Computed properties of Al3GaSnAs2Se (Cm)

Al3GaSnAs2Se was built from Ga4SnSb2Se (I-42m) by replacing Sb by As, then replacing 75% of the Ga by Al in an ordered pattern.

Structure relaxed by HSE06 in our DFT code. Also run on that structure: G0W0@HSE06 (VASP). Relaxed separately: r2SCAN (our DFT code) and the machine-learned potential PET-MAD-S 1.6.

Computing times, on virtual CPUs of a shared AMD EPYC server
Method | k-points | One run
HSE06 (our DFT code) | 3×3×3 | 1.7 min on 1 CPU
r2SCAN (our DFT code) | 6×6×6 | 2.4 min on 1 CPU
G0W0@HSE06 (VASP) | 3×3×3 | not given
evGW0@r2SCAN (VASP) | 3×3×3 | not given
PET-MAD-S 1.6 | n/a | under 1 s on 1 CPU
One run is the wall time to compute the 8-atom cell from scratch, at fixed geometry with those k-points, plus any analysis of its bands, orbitals and charges, which differs between methods. Semilocal runs correct the energies, forces and stresses of HSE06 (our DFT code) for a coarse k-mesh, and a single run's time leaves them out.

The G0W0@HSE06 k-mesh misses a band edge, which was reached by a step of 0.43 eV along the r2SCAN bands. The HSE06 k-mesh is coarse, which can put its gap about 0.05 eV off.

The crystal is monoclinic, Cm (No. 8), with a = 8.231 Å, b = 8.234 Å, c = 7.149 Å, β = 124.6°. Its sites are Al 2a (0.385, 0, 0.261), 4b (0.365, 0.244, 0.739); Ga 2a (0.888, 0, 0.265); Se 2a (0.498, 0, 0.998); Sn 2a (0.001, 0, 0.996); As 4b (0.498, 0.249, 0.501).

Property | Method and value
Band gap (eV) | HSE06 gives 1.42, G0W0@HSE06 gives 1.68, r2SCAN gives 1.15
Formation energy (eV/atom) | HSE06 gives −0.423, r2SCAN gives −0.422, PET-MAD-S 1.6 gives −0.395
Volume per atom (Å³) | HSE06 gives 24.92, r2SCAN gives 24.86, PET-MAD-S 1.6 gives 24.77
Bulk modulus (GPa) | PET-MAD-S 1.6 gives 58
Harmonic-mean electron mass (m_e) | r2SCAN gives 0.136
Harmonic-mean hole mass (m_e) | r2SCAN gives 0.45

In HSE06 the gap is indirect. The self-consistent evGW0@r2SCAN in the program VASP gives a band gap of 1.57 eV. PBEsol in our DFT code disagrees on the band gap, giving 0.69 eV.

At 0 K, HSE06 finds no imaginary vibration at the zone centre.